Relaxed structures: K2CO3

The crystal structure of K2CO3 was changed from P63/mmc to P21/c or C2/c. The composition was held, and the atoms and the lattice relaxed within each structure's symmetry.

K2CO3 (P63/mmc), unstable to distortion according to a learned potential, relaxed in r2SCAN (our DFT code):
{"group": "P6_3/mmc", "cell": {"a": 5.741, "c": 6.829}, "sites": [["C", "2d", "1/3", "2/3", 0.75], ["K", "2a", 0, 0, 0], ["K", "2c", "1/3", "2/3", 0.25], ["O", "6h", 0.2036, 0.4071, 0.75]]}

K2CO3 (P63/mmc), unstable to distortion according to a learned potential, relaxed in PBEsol (VASP):
{"group": "P6_3/mmc", "cell": {"a": 5.703, "c": 6.962}, "sites": [["C", "2d", "1/3", "2/3", 0.75], ["K", "2a", 0, 0, 0], ["K", "2c", "1/3", "2/3", 0.25], ["O", "6h", 0.2018, 0.4036, 0.75]]}

K2CO3 (C2/c), relaxed in PBEsol (VASP):
{"group": "C2/c", "cell": {"a": 5.585, "b": 9.991, "c": 6.793, "beta": 100.56}, "sites": [["C", "4e", 0, 0.3317, 0.75], ["K", "4a", 0, 0, 0], ["K", "4e", 0, 0.3349, 0.25], ["O", "4e", 0, 0.2016, 0.75], ["O", "8f", 0.1747, 0.3964, 0.689]]}
